Crystal record: Li4Sr3SnPbN6 (Cm)

This crystal was built from Li4Sr3Ge2N6 (C2/m) by replacing 50% of the Ge by Sn in an ordered pattern, then replacing Ge by Pb.

Method
Our DFT code relaxed the cell in r2SCAN, with our DFT code's soft PAW datasets, plane waves to 500 eV, Gaussian smearing of 0.02 eV. That geometry also served for the hybrid HSE06 (VASP). A copy was also relaxed with PBEsol (our DFT code).

Computing times, on virtual CPUs of a shared AMD EPYC server
Method | k-points | One run
r2SCAN (our DFT code) | 5×5×4 | 1.8 min on 1 CPU
PBEsol (our DFT code) | 5×5×4 | 57 s on 1 CPU
r2SCAN+rVV10 (VASP) | 5×5×4 | not given
MS0 (VASP) | 5×5×4 | not given
HSE06 (VASP) | 3×3×2 | not given
DD-r2SCANH (our DFT code) | 3×3×2 | 76 s on 1 CPU
One run is the wall time to compute the 15-atom cell from scratch, at fixed geometry with those k-points, plus any analysis of its bands, orbitals and charges, which differs between methods. One run of DD-r2SCANH (our DFT code) leaves out the run for its permittivity.

Spin-orbit coupling is left out of the properties listed below, though the crystal holds Pb.

Properties
Property | Method and value
Band gap (eV) | r2SCAN gives 1.38, HSE06 gives 2.06, PBEsol gives 0.97
Formation energy (eV/atom) | r2SCAN gives −0.434, PBEsol gives −0.380
Volume per atom (Å³) | r2SCAN gives 14.85, PBEsol gives 14.65
Harmonic-mean electron mass (m_e) | r2SCAN gives 0.262, PBEsol gives 0.218
Mean electronic permittivity | r2SCAN gives 5.90

In r2SCAN the gap is direct; the valence edge is mainly N p; the conduction edge is mainly N p, N s and Sr s.

Stability
At 0 K, r2SCAN finds a vibration that is very soft or unstable.

Structure
data_Li4Sr3SnPbN6
_symmetry_space_group_name_H-M 'Cm'
_symmetry_Int_Tables_number 8
_cell_length_a 6.199
_cell_length_b 11.003
_cell_length_c 6.547
_cell_angle_alpha 90
_cell_angle_beta 93.85
_cell_angle_gamma 90
loop_
_atom_site_label
_atom_site_fract_x
_atom_site_fract_y
_atom_site_fract_z
Li1 0.3614 0.1896 0.1189
Li2 0.1238 0.3021 0.8951
N1 0.7508 0 0.626
N2 0.2664 0 0.3489
N3 0.2959 0.1698 0.8092
N4 0.2075 0.3399 0.1898
Sn1 0.6032 0 0.3069
Pb1 0.4048 0 0.7034
Sr1 0.988 0 0.9956
Sr2 0.0047 0.1767 0.4966